Relaxed structures: Rb4Au4Se2TeS

In Rb4Au4Se2TeS, every Rb atom was replaced by K, Cs or Tl. Each began in the structure of Rb4Au4Se2TeS, and the atoms and the lattice relaxed within its symmetry.

Rb4Au4Se2TeS (Imm2), relaxed in r2SCAN+SOC (our DFT code):
{"group": "Imm2", "cell": {"a": 6.898, "b": 14.007, "c": 8.361}, "sites": [["Au", "4d", 0, 0.1161, 0.6396], ["Au", "4d", 0, 0.3635, 0.6455], ["Rb", "2a", 0, 0, 0.0262], ["Rb", "2b", 0, 0.5, 0.9894], ["Rb", "4d", 0, 0.2432, 0.2762], ["S", "2a", 0, 0, 0.4427], ["Se", "4d", 0, 0.2381, 0.8465], ["Te", "2b", 0, 0.5, 0.4372]]}

Rb4Au4Se2TeS (Imm2), relaxed in HISS (our DFT code):
{"group": "Imm2", "cell": {"a": 6.938, "b": 14.36, "c": 8.31}, "sites": [["Au", "4d", 0, 0.1158, 0.6378], ["Au", "4d", 0, 0.3636, 0.6476], ["Rb", "2a", 0, 0, 0.0271], ["Rb", "2b", 0, 0.5, 0.992], ["Rb", "4d", 0, 0.2456, 0.2747], ["S", "2a", 0, 0, 0.4448], ["Se", "4d", 0, 0.237, 0.841], ["Te", "2b", 0, 0.5, 0.4451]]}

K4Au4Se2TeS (Imm2), relaxed in PBEsol (our DFT code):
{"group": "Imm2", "cell": {"a": 6.488, "b": 13.643, "c": 8.084}, "sites": [["Au", "4d", 0, 0.116, 0.3588], ["Au", "4d", 0, 0.3628, 0.3569], ["K", "2a", 0, 0, 0.9727], ["K", "2b", 0, 0.5, 0.0171], ["K", "4d", 0, 0.2428, 0.7204], ["S", "2a", 0, 0, 0.5667], ["Se", "4d", 0, 0.2387, 0.142], ["Te", "2b", 0, 0.5, 0.5761]]}

K4Au4Se2TeS (Imm2), relaxed in r2SCAN (our DFT code):
{"group": "Imm2", "cell": {"a": 6.566, "b": 13.872, "c": 8.096}, "sites": [["Au", "4d", 0, 0.1167, 0.3597], ["Au", "4d", 0, 0.3638, 0.3557], ["K", "2a", 0, 0, 0.9736], ["K", "2b", 0, 0.5, 0.0166], ["K", "4d", 0, 0.2429, 0.7203], ["S", "2a", 0, 0, 0.5657], ["Se", "4d", 0, 0.239, 0.1434], ["Te", "2b", 0, 0.5, 0.5746]]}

K4Au4Se2TeS (Imm2), relaxed in vdW-DF3-opt1 (Quantum ESPRESSO) (doubtful: it relaxed to a cell whose proportions differ from the given one's by over 8%):
{"group": "Imm2", "cell": {"a": 6.391, "b": 13.387, "c": 8.07}, "sites": [["Au", "4d", 0, 0.1173, 0.6438], ["Au", "4d", 0, 0.3628, 0.6407], ["K", "2a", 0, 0, 0.0294], ["K", "2b", 0, 0.5, 0.9802], ["K", "4d", 0, 0.2404, 0.2795], ["S", "2a", 0, 0, 0.4294], ["Se", "4d", 0, 0.2411, 0.8669], ["Te", "2b", 0, 0.5, 0.4107]]}

K4Au4Se2TeS (Imm2), relaxed in HISS (our DFT code):
{"group": "Imm2", "cell": {"a": 6.611, "b": 14.331, "c": 8.037}, "sites": [["Au", "4d", 0, 0.1161, 0.6381], ["Au", "4d", 0, 0.3638, 0.6469], ["K", "2a", 0, 0, 0.0306], ["K", "2b", 0, 0.5, 0.9876], ["K", "4d", 0, 0.2464, 0.2758], ["S", "2a", 0, 0, 0.4387], ["Se", "4d", 0, 0.2376, 0.848], ["Te", "2b", 0, 0.5, 0.4366]]}

K4Au4Se2TeS (Imm2), relaxed in LDA (SIESTA) (doubtful: it relaxed to a cell whose proportions differ from the given one's by over 8%):
{"group": "Imm2", "cell": {"a": 6.23, "b": 12.755, "c": 8.093}, "sites": [["Au", "4d", 0, 0.1196, 0.6454], ["Au", "4d", 0, 0.3631, 0.6365], ["K", "2a", 0, 0, 0.0269], ["K", "2b", 0, 0.5, 0.9788], ["K", "4d", 0, 0.2383, 0.2801], ["S", "2a", 0, 0, 0.4274], ["Se", "4d", 0, 0.2448, 0.8783], ["Te", "2b", 0, 0.5, 0.3975]]}

Cs4Au4Se2TeS (Imm2), relaxed in PBEsol (our DFT code):
{"group": "Imm2", "cell": {"a": 7.188, "b": 14.016, "c": 8.568}, "sites": [["Au", "4d", 0, 0.1152, 0.6391], ["Au", "4d", 0, 0.3627, 0.6463], ["Cs", "2a", 0, 0, 0.0246], ["Cs", "2b", 0, 0.5, 0.9923], ["Cs", "4d", 0, 0.2443, 0.2752], ["S", "2a", 0, 0, 0.4472], ["Se", "4d", 0, 0.2367, 0.8402], ["Te", "2b", 0, 0.5, 0.4457]]}

Cs4Au4Se2TeS (Imm2), relaxed in r2SCAN (our DFT code):
{"group": "Imm2", "cell": {"a": 7.301, "b": 14.249, "c": 8.677}, "sites": [["Au", "4d", 0, 0.1162, 0.6391], ["Au", "4d", 0, 0.3637, 0.6464], ["Cs", "2a", 0, 0, 0.025], ["Cs", "2b", 0, 0.5, 0.9945], ["Cs", "4d", 0, 0.2439, 0.2737], ["S", "2a", 0, 0, 0.4517], ["Se", "4d", 0, 0.2377, 0.8367], ["Te", "2b", 0, 0.5, 0.4482]]}

Cs4Au4Se2TeS (Imm2), relaxed in vdW-DF3-opt1 (Quantum ESPRESSO):
{"group": "Imm2", "cell": {"a": 7.094, "b": 13.87, "c": 8.577}, "sites": [["Au", "4d", 0, 0.1162, 0.3589], ["Au", "4d", 0, 0.3627, 0.3556], ["Cs", "2a", 0, 0, 0.9698], ["Cs", "2b", 0, 0.5, 0.0074], ["Cs", "4d", 0, 0.2432, 0.728], ["S", "2a", 0, 0, 0.5549], ["Se", "4d", 0, 0.2382, 0.1537], ["Te", "2b", 0, 0.5, 0.5644]]}

Cs4Au4Se2TeS (Imm2), relaxed in HISS (our DFT code):
{"group": "Imm2", "cell": {"a": 7.331, "b": 14.483, "c": 8.633}, "sites": [["Au", "4d", 0, 0.1157, 0.6374], ["Au", "4d", 0, 0.3635, 0.6483], ["Cs", "2a", 0, 0, 0.0243], ["Cs", "2b", 0, 0.5, 0.9959], ["Cs", "4d", 0, 0.2456, 0.2736], ["S", "2a", 0, 0, 0.4531], ["Se", "4d", 0, 0.2366, 0.832], ["Te", "2b", 0, 0.5, 0.4553]]}

Cs4Au4Se2TeS (Imm2), relaxed in LDA (SIESTA) (doubtful: it relaxed to a cell whose proportions differ from the given one's by over 8%):
{"group": "Imm2", "cell": {"a": 6.853, "b": 13.188, "c": 8.591}, "sites": [["Au", "4d", 0, 0.1181, 0.6428], ["Au", "4d", 0, 0.3619, 0.6395], ["Cs", "2a", 0, 0, 0.0328], ["Cs", "2b", 0, 0.5, 0.9911], ["Cs", "4d", 0, 0.2409, 0.2708], ["S", "2a", 0, 0, 0.4422], ["Se", "4d", 0, 0.241, 0.8584], ["Te", "2b", 0, 0.5, 0.4221]]}

Tl4Au4Se2TeS (Imm2), unstable to distortion according to a learned potential, relaxed in PBEsol (our DFT code):
{"group": "Imm2", "cell": {"a": 6.451, "b": 13.797, "c": 7.546}, "sites": [["Au", "4d", 0, 0.1189, 0.6541], ["Au", "4d", 0, 0.3639, 0.6302], ["S", "2a", 0, 0, 0.4384], ["Se", "4d", 0, 0.2466, 0.875], ["Te", "2b", 0, 0.5, 0.391], ["Tl", "2a", 0, 0, 0.0092], ["Tl", "2b", 0, 0.5, 0.9419], ["Tl", "4d", 0, 0.2328, 0.3061]]}

Tl4Au4Se2TeS (Imm2), unstable to distortion according to a learned potential, relaxed in r2SCAN (our DFT code):
{"group": "Imm2", "cell": {"a": 6.626, "b": 14.135, "c": 7.685}, "sites": [["Au", "4d", 0, 0.1184, 0.6456], ["Au", "4d", 0, 0.3651, 0.6385], ["S", "2a", 0, 0, 0.4361], ["Se", "4d", 0, 0.2428, 0.8655], ["Te", "2b", 0, 0.5, 0.4068], ["Tl", "2a", 0, 0, 0.0042], ["Tl", "2b", 0, 0.5, 0.95], ["Tl", "4d", 0, 0.238, 0.3074]]}

Tl4Au4Se2TeS (Imm2), unstable to distortion according to a learned potential, relaxed in LDA (GPAW):
{"group": "Imm2", "cell": {"a": 6.268, "b": 13.737, "c": 7.329}, "sites": [["Au", "4d", 0, 0.121, 0.6673], ["Au", "4d", 0, 0.3644, 0.6174], ["S", "2a", 0, 0, 0.4478], ["Se", "4d", 0, 0.2543, 0.8833], ["Te", "2b", 0, 0.5, 0.3714], ["Tl", "2a", 0, 0, 0.0135], ["Tl", "2b", 0, 0.5, 0.927], ["Tl", "4d", 0, 0.2257, 0.3078]]}

Tl4Au4Se2TeS (Imm2), unstable to distortion according to a learned potential, relaxed in vdW-DF3-opt1 (Quantum ESPRESSO):
{"group": "Imm2", "cell": {"a": 6.417, "b": 13.668, "c": 7.673}, "sites": [["Au", "4d", 0, 0.1194, 0.6537], ["Au", "4d", 0, 0.3634, 0.6307], ["S", "2a", 0, 0, 0.4363], ["Se", "4d", 0, 0.2467, 0.8775], ["Te", "2b", 0, 0.5, 0.3878], ["Tl", "2a", 0, 0, 0.0134], ["Tl", "2b", 0, 0.5, 0.9446], ["Tl", "4d", 0, 0.2324, 0.3027]]}

Tl4Au4Se2TeS (Imm2), unstable to distortion according to a learned potential, relaxed in r2SCAN+SOC (our DFT code):
{"group": "Imm2", "cell": {"a": 6.624, "b": 14.304, "c": 7.559}, "sites": [["Au", "4d", 0, 0.1183, 0.6459], ["Au", "4d", 0, 0.3654, 0.6385], ["S", "2a", 0, 0, 0.4372], ["Se", "4d", 0, 0.2431, 0.8651], ["Te", "2b", 0, 0.5, 0.4059], ["Tl", "2a", 0, 0, 0.9985], ["Tl", "2b", 0, 0.5, 0.9437], ["Tl", "4d", 0, 0.2385, 0.3134]]}

Tl4Au4Se2TeS (Imm2), unstable to distortion according to a learned potential, relaxed in HISS (our DFT code):
{"group": "Imm2", "cell": {"a": 6.651, "b": 14.254, "c": 7.684}, "sites": [["Au", "4d", 0, 0.1177, 0.3573], ["Au", "4d", 0, 0.3647, 0.3583], ["S", "2a", 0, 0, 0.5641], ["Se", "4d", 0, 0.241, 0.1391], ["Te", "2b", 0, 0.5, 0.5846], ["Tl", "2a", 0, 0, 0.9955], ["Tl", "2b", 0, 0.5, 0.0432], ["Tl", "4d", 0, 0.2405, 0.696]]}

Cs4Au4Se2TeS (Imm2), held on the lattice of Rb4Au4Se2TeS, relaxed in HSE06 (our DFT code):
{"group": "Imm2", "cell": {"a": 6.976, "b": 14.523, "c": 8.36}, "sites": [["Au", "4d", 0, 0.1166, 0.6407], ["Au", "4d", 0, 0.3646, 0.6448], ["Cs", "2a", 0, 0, 0.0374], ["Cs", "2b", 0, 0.5, 0.9961], ["Cs", "4d", 0, 0.2465, 0.2674], ["S", "2a", 0, 0, 0.4526], ["Se", "4d", 0, 0.2392, 0.8381], ["Te", "2b", 0, 0.5, 0.4433]]}

Cs4Au4Se2TeS (Imm2), held on the lattice of Rb4Au4Se2TeS, relaxed in PBEsol (our DFT code):
{"group": "Imm2", "cell": {"a": 6.809, "b": 13.816, "c": 8.313}, "sites": [["Au", "4d", 0, 0.1162, 0.6433], ["Au", "4d", 0, 0.3633, 0.6418], ["Cs", "2a", 0, 0, 0.0371], ["Cs", "2b", 0, 0.5, 0.9923], ["Cs", "4d", 0, 0.244, 0.2689], ["S", "2a", 0, 0, 0.4451], ["Se", "4d", 0, 0.2396, 0.8491], ["Te", "2b", 0, 0.5, 0.4307]]}

Cs4Au4Se2TeS (Imm2), held on the lattice of Rb4Au4Se2TeS, relaxed in r2SCAN (our DFT code):
{"group": "Imm2", "cell": {"a": 6.896, "b": 14.013, "c": 8.365}, "sites": [["Au", "4d", 0, 0.1169, 0.6428], ["Au", "4d", 0, 0.3642, 0.6423], ["Cs", "2a", 0, 0, 0.0372], ["Cs", "2b", 0, 0.5, 0.9937], ["Cs", "4d", 0, 0.2438, 0.2681], ["S", "2a", 0, 0, 0.4476], ["Se", "4d", 0, 0.2402, 0.8467], ["Te", "2b", 0, 0.5, 0.4327]]}

Cs4Au4Se2TeS (Imm2), held on the lattice of Rb4Au4Se2TeS, relaxed in vdW-DF3-opt1 (Quantum ESPRESSO):
{"group": "Imm2", "cell": {"a": 6.723, "b": 13.628, "c": 8.313}, "sites": [["Au", "4d", 0, 0.1169, 0.6451], ["Au", "4d", 0, 0.3628, 0.6401], ["Cs", "2a", 0, 0, 0.0394], ["Cs", "2b", 0, 0.5, 0.9906], ["Cs", "4d", 0, 0.2425, 0.2682], ["S", "2a", 0, 0, 0.4417], ["Se", "4d", 0, 0.2408, 0.8559], ["Te", "2b", 0, 0.5, 0.421]]}

Cs4Au4Se2TeS (Imm2), held on the lattice of Rb4Au4Se2TeS, relaxed in HISS (our DFT code):
{"group": "Imm2", "cell": {"a": 6.937, "b": 14.364, "c": 8.31}, "sites": [["Au", "4d", 0, 0.1165, 0.6415], ["Au", "4d", 0, 0.3643, 0.644], ["Cs", "2a", 0, 0, 0.0375], ["Cs", "2b", 0, 0.5, 0.995], ["Cs", "4d", 0, 0.2455, 0.2677], ["S", "2a", 0, 0, 0.451], ["Se", "4d", 0, 0.2393, 0.8405], ["Te", "2b", 0, 0.5, 0.4404]]}

Cs4Au4Se2TeS (Imm2), held on the lattice of Rb4Au4Se2TeS, relaxed in LDA (SIESTA) (doubtful: it relaxed to a cell whose proportions differ from the given one's by over 8%):
{"group": "Imm2", "cell": {"a": 6.531, "b": 12.949, "c": 8.334}, "sites": [["Au", "4d", 0, 0.1184, 0.6448], ["Au", "4d", 0, 0.3614, 0.6369], ["Cs", "2a", 0, 0, 0.0401], ["Cs", "2b", 0, 0.5, 0.9909], ["Cs", "4d", 0, 0.2408, 0.2673], ["S", "2a", 0, 0, 0.4364], ["Se", "4d", 0, 0.2421, 0.8674], ["Te", "2b", 0, 0.5, 0.4108]]}
